Computed properties of CoPtPAs (Pmm2)

CoPtPAs was built from CoNiPAs (Pmm2; itself made from NiAs by substitution) by replacing Ni by Pt.

The geometry is from r2SCAN (VASP, 450 eV cutoff) under symmetry constraints. Single-point runs followed with WC (GPAW). Values from PBEsol (VASP) and the machine-learned potential MACE-MPA-0 follow a separate relaxation.

Computing times, on virtual CPUs of a shared Intel Xeon server
Method | k-points | One run
r2SCAN (VASP) | 10×7×6 | not given
r2SCAN (GPAW) | 10×7×6 | 3.1 min on 8 CPUs
PBEsol (VASP) | 10×7×6 | not given
WC (GPAW) | 10×7×6 | 3.2 min on 4 CPUs
TPSS (VASP) | 10×7×6 | not given
MACE-MPA-0 | n/a | under 1 s on 1 CPU
One run is the wall time to compute the 8-atom cell from scratch, at fixed geometry with those k-points, plus any analysis of its bands, orbitals and charges, which differs between methods.

A machine-learned potential finds that this structure, once disturbed, distorts and gains at least 73 meV per atom. The properties listed below are for a state with no moment on Co. The formation energy's elemental references include orthorhombic P. The density of states is a broadened average over interpolated bands, and can be 20% or more from the value at the Fermi level itself.

Property | r2SCAN | PBEsol | MACE-MPA-0 | WC
Formation energy (eV/atom) | −0.232 | −0.309 | −0.256 | n/a
Volume per atom (Å³) | 14.70 | 14.47 | 15.08 | n/a
Density of states at E_F (states/eV per atom) | 0.57 | 0.60 | n/a | 0.63

It has no band gap in r2SCAN.

At 0 K, MACE-MPA-0 finds it unstable, with imaginary vibration at the zone centre (down to 61i cm⁻¹).

Orthorhombic, Pmm2 (No. 25), with a = 3.559 Å, b = 5.301 Å, c = 6.234 Å
P 1c (1/2, 0, 0.142), 1a (0, 0, 0.691)
Co 2g (0, 0.232, 0.998)
Pt 2h (1/2, 0.245, 0.503)
As 1b (0, 1/2, 0.306), 1d (1/2, 1/2, 0.858)